Relaxed structures: TiPdTe4

One point defect at a time was put into TiPdTe4: Ti-on-Pd antisite; Te-on-Pd antisite. The perfect cell has 24 atoms. Its lattice was held, and the atoms relaxed.

A neutral Ti-on-Pd antisite in TiPdTe4 (P-3m1), 24-atom cell, relaxed in r2SCAN+rVV10:
24
Lattice="7.8661 0 0 -3.933 6.8122 0 0 0 11.8822" pbc="T T T"
Pd 5.914 3.328 0.04
Te 1.929 5.659 1.342
Te 3.904 2.221 1.391
Te -1.984 5.605 1.479
Te -0.002 2.288 1.639
Te 1.977 1.137 4.323
Te 5.898 1.137 4.304
Te 3.927 4.555 4.289
Te 0.025 4.592 4.366
Ti 0.003 0.009 5.938
Ti -1.956 3.427 5.903
Ti 1.969 3.414 5.938
Ti 3.943 0.021 5.973
Te 3.962 2.319 7.51
Te -0.007 2.283 7.554
Te -1.967 5.679 7.572
Te 1.979 5.68 7.587
Te 1.98 1.144 10.237
Te 5.843 1.086 10.398
Te -0.031 4.493 10.486
Te 3.934 4.501 10.534
Pd -0.077 6.787 11.836
Ti 0.116 0.204 11.879
Pd 1.921 3.33 11.879

A neutral Ti-on-Pd antisite in TiPdTe4 (P-3m1), 24-atom cell, relaxed in rVV10:
24
Lattice="7.9965 0 0 -3.9983 6.9252 0 0 0 11.9705" pbc="T T T"
Pd 6.01 3.388 0.036
Te 3.971 2.26 1.427
Te 1.977 5.76 1.38
Te -2.028 5.707 1.507
Te -0.004 2.316 1.661
Te 5.992 1.152 4.334
Te 3.988 4.628 4.314
Te 2.01 1.152 4.356
Te 0.025 4.668 4.395
Ti -1.988 3.486 5.943
Ti -0.001 0.002 5.982
Ti 4.01 0.022 6.022
Ti 2 3.468 5.982
Te -0.011 2.318 7.609
Te 4.028 2.358 7.569
Te -2.002 5.767 7.63
Te 2.011 5.77 7.65
Te 2.004 1.156 10.304
Te 5.953 1.098 10.457
Te -0.031 4.57 10.538
Te 3.997 4.594 10.585
Pd -0.074 6.9 11.929
Ti 0.12 0.212 11.967
Pd 1.954 3.388 11.967

A neutral Te-on-Pd antisite in TiPdTe4 (P-3m1), 24-atom cell, relaxed in r2SCAN+rVV10:
{"group": "P-3m1", "cell": {"a": 7.866, "c": 11.882}, "sites": [["Pd", "3e", 0, 0.5, 0], ["Te", "1a", 0, 0, 0], ["Te", "2d", "1/3", "2/3", 0.3694], ["Te", "2d", "1/3", "2/3", 0.8804], ["Te", "6i", 0.1665, 0.3329, 0.6371], ["Te", "6i", 0.1808, 0.3616, 0.1325], ["Ti", "1b", 0, 0, 0.5], ["Ti", "3f", 0, 0.5, 0.5]]}

A neutral Te-on-Pd antisite in TiPdTe4 (P-3m1), 24-atom cell, relaxed in rVV10:
{"group": "P-3m1", "cell": {"a": 7.997, "c": 11.971}, "sites": [["Pd", "3e", 0, 0.5, 0], ["Te", "1a", 0, 0, 0], ["Te", "2d", "1/3", "2/3", 0.3699], ["Te", "2d", "1/3", "2/3", 0.8786], ["Te", "6i", 0.1664, 0.3328, 0.6374], ["Te", "6i", 0.1806, 0.3613, 0.1345], ["Ti", "1b", 0, 0, 0.5], ["Ti", "3f", 0, 0.5, 0.5]]}
